Computed properties of Sc2AlInO6 (Cm)

This crystal was modelled from ScAlO3 (C2/m; itself made from Al2O3 by substitution) by replacing 50% of the Al by In in an ordered pattern.

The geometry is from PBE (VASP, 520 eV cutoff) under symmetry constraints. Values from the machine-learned potential MACE-MPA-0 follow a separate relaxation.

Computing times, on virtual CPUs of a shared server
Method | k-points | One run
PBE (VASP) | 9×4×9 | 3.7 min on 2 CPUs
TPSS (VASP) | 9×4×9 | 7.7 min on 4 CPUs
MACE-MPA-0 | n/a | under 1 s on 1 CPU
One run is the wall time to compute the 10-atom cell from scratch, at fixed geometry with those k-points, plus any analysis of its bands, orbitals and charges, which differs between methods.

A machine-learned potential finds that this structure, once disturbed, distorts and gains at least 14 meV per atom. In PBE, the valence edge lies off the points of symmetry and was only roughly located, which at times puts the hole mass 10% or more off.

Property | PBE | MACE-MPA-0
Band gap (eV) | 3.50 | n/a
Formation energy (eV/atom) | −2.788 | −2.953
Volume per atom (Å³) | 11.94 | 12.53
Bulk modulus (GPa) | n/a | 79
Harmonic-mean electron mass (m_e) | 0.572 | n/a
Harmonic-mean hole mass (m_e) | 2.46 | n/a

In PBE the gap is indirect; the valence edge is mainly O p.

At 0 K, MACE-MPA-0 finds no imaginary vibration in a supercell of 80 atoms.

The crystal is monoclinic (Cm). Its primitive cell in POSCAR format:
Sc2AlInO6
1.0
0 3.1532 0
-1.5388 0 6.6999
5.7049 -1.5766 -0.2386
O In Al Sc
6 1 1 2
Direct
0.792 0.851 0.5841
0.2099 0.1413 0.4197
0.5132 0.7852 0.0263
0.4697 0.2007 0.9394
0.1727 0.5515 0.3453
0.8513 0.4906 0.7027
0.6512 0.3388 0.3024
0.3499 0.6558 0.6998
0.8603 0.1613 0.7206
0.1299 0.8239 0.2598

Sc has 6 O at 1.99 to 2.40 Å; Al has 6 O at 1.84 to 2.28 Å; In has 6 O at 2.04 to 2.29 Å.